Relaxed structures: TiSn2Se6

One point defect at a time was put into TiSn2Se6: Sn-on-Ti antisite; Se vacancy (site 1 of 3). The perfect cell has 36 atoms. Its lattice was held, and the atoms relaxed.

A neutral Se vacancy (site 1 of 3) in TiSn2Se6 (P-3m1), 36-atom cell, relaxed in PBE+D3(BJ) (VASP) (doubtful: the cells may differ in a second way, such as a distortion that only some of them made, so their differences needn't come from the stated change):
35
Lattice="3.7417 -6.4808 0 3.7417 6.4808 0 0 0 17.7992" pbc="T T T"
Ti 3.732 0.038 0.012
Ti 3.72 6.304 0.017
Ti 5.328 -3.311 0.052
Ti 5.462 3.195 0.059
Se 3.627 -4.365 1.53
Se 1.724 -1.143 1.534
Se 5.499 -1.137 1.452
Se 3.617 2.078 1.459
Se 5.339 1.094 4.191
Se 3.601 4.099 4.187
Se 3.761 -2.126 4.271
Sn 0.281 0.176 5.301
Sn 1.881 -3.218 5.834
Sn 5.647 -3.031 6.083
Sn 3.928 -0.05 6.088
Se 3.797 -4.285 7.427
Se 1.915 -1.027 7.43
Se 6.031 -0.825 7.424
Se 3.775 2.196 7.548
Se 3.789 -2.125 10.313
Se 1.879 1.094 10.334
Se 5.648 1.11 10.333
Se 3.777 4.349 10.332
Sn 1.901 -3.214 11.946
Sn 3.761 0.018 11.95
Sn 0.019 0.02 11.976
Sn 1.889 3.26 11.95
Se 3.753 -4.296 13.583
Se 1.89 -1.069 13.583
Se 5.624 -1.066 13.588
Se 3.757 2.176 13.57
Se 3.613 -2.238 16.386
Se 1.748 1.023 16.39
Se 5.503 1.046 16.385
Se 3.657 4.273 16.381
